Relaxed structures: LiSr2NSe

In LiSr2NSe, every Li atom was replaced by Na or K. Each began in the structure of LiSr2NSe, and the atoms and the lattice relaxed within its symmetry.

LiSr2NSe (P4/mmm), relaxed in PBEsol (VASP):
{"group": "P4/mmm", "cell": {"a": 5.138, "c": 4.016}, "sites": [["Li", "1a", 0, 0, 0], ["N", "1b", 0, 0, 0.5], ["Se", "1c", 0.5, 0.5, 0], ["Sr", "2e", 0, 0.5, 0.5]]}

LiSr2NSe (P4/mmm), relaxed in vdW-DF3-opt1 (Quantum ESPRESSO):
{"group": "P4/mmm", "cell": {"a": 5.127, "c": 4.005}, "sites": [["Li", "1a", 0, 0, 0], ["N", "1b", 0, 0, 0.5], ["Se", "1c", 0.5, 0.5, 0], ["Sr", "2e", 0, 0.5, 0.5]]}

LiSr2NSe (P4/mmm), relaxed in MS2 (VASP):
{"group": "P4/mmm", "cell": {"a": 5.18, "c": 4.016}, "sites": [["Li", "1a", 0, 0, 0], ["N", "1b", 0, 0, 0.5], ["Se", "1c", 0.5, 0.5, 0], ["Sr", "2e", 0, 0.5, 0.5]]}

NaSr2NSe (P4/mmm), unstable to distortion according to a learned potential, relaxed in PBEsol (VASP):
{"group": "P4/mmm", "cell": {"a": 5.083, "c": 4.566}, "sites": [["N", "1b", 0, 0, 0.5], ["Na", "1a", 0, 0, 0], ["Se", "1c", 0.5, 0.5, 0], ["Sr", "2e", 0, 0.5, 0.5]]}

NaSr2NSe (P4/mmm), unstable to distortion according to a learned potential, relaxed in vdW-DF3-opt1 (Quantum ESPRESSO):
{"group": "P4/mmm", "cell": {"a": 5.067, "c": 4.564}, "sites": [["N", "1b", 0, 0, 0.5], ["Na", "1a", 0, 0, 0], ["Se", "1c", 0.5, 0.5, 0], ["Sr", "2e", 0, 0.5, 0.5]]}

NaSr2NSe (P4/mmm), unstable to distortion according to a learned potential, relaxed in LDA (SIESTA):
{"group": "P4/mmm", "cell": {"a": 5.023, "c": 4.488}, "sites": [["N", "1b", 0, 0, 0.5], ["Na", "1a", 0, 0, 0], ["Se", "1c", 0.5, 0.5, 0], ["Sr", "2e", 0, 0.5, 0.5]]}

KSr2NSe (P4/mmm), unstable to distortion according to a learned potential, relaxed in PBEsol (VASP):
{"group": "P4/mmm", "cell": {"a": 5.042, "c": 5.198}, "sites": [["K", "1a", 0, 0, 0], ["N", "1b", 0, 0, 0.5], ["Se", "1c", 0.5, 0.5, 0], ["Sr", "2e", 0, 0.5, 0.5]]}

KSr2NSe (P4/mmm), unstable to distortion according to a learned potential, relaxed in vdW-DF3-opt1 (Quantum ESPRESSO):
{"group": "P4/mmm", "cell": {"a": 5.022, "c": 5.172}, "sites": [["K", "1a", 0, 0, 0], ["N", "1b", 0, 0, 0.5], ["Se", "1c", 0.5, 0.5, 0], ["Sr", "2e", 0, 0.5, 0.5]]}

KSr2NSe (P4/mmm), unstable to distortion according to a learned potential, relaxed in MS2 (VASP):
{"group": "P4/mmm", "cell": {"a": 5.085, "c": 5.241}, "sites": [["K", "1a", 0, 0, 0], ["N", "1b", 0, 0, 0.5], ["Se", "1c", 0.5, 0.5, 0], ["Sr", "2e", 0, 0.5, 0.5]]}

KSr2NSe (P4/mmm), unstable to distortion according to a learned potential, relaxed in LDA (SIESTA):
{"group": "P4/mmm", "cell": {"a": 4.971, "c": 5.082}, "sites": [["K", "1a", 0, 0, 0], ["N", "1b", 0, 0, 0.5], ["Se", "1c", 0.5, 0.5, 0], ["Sr", "2e", 0, 0.5, 0.5]]}
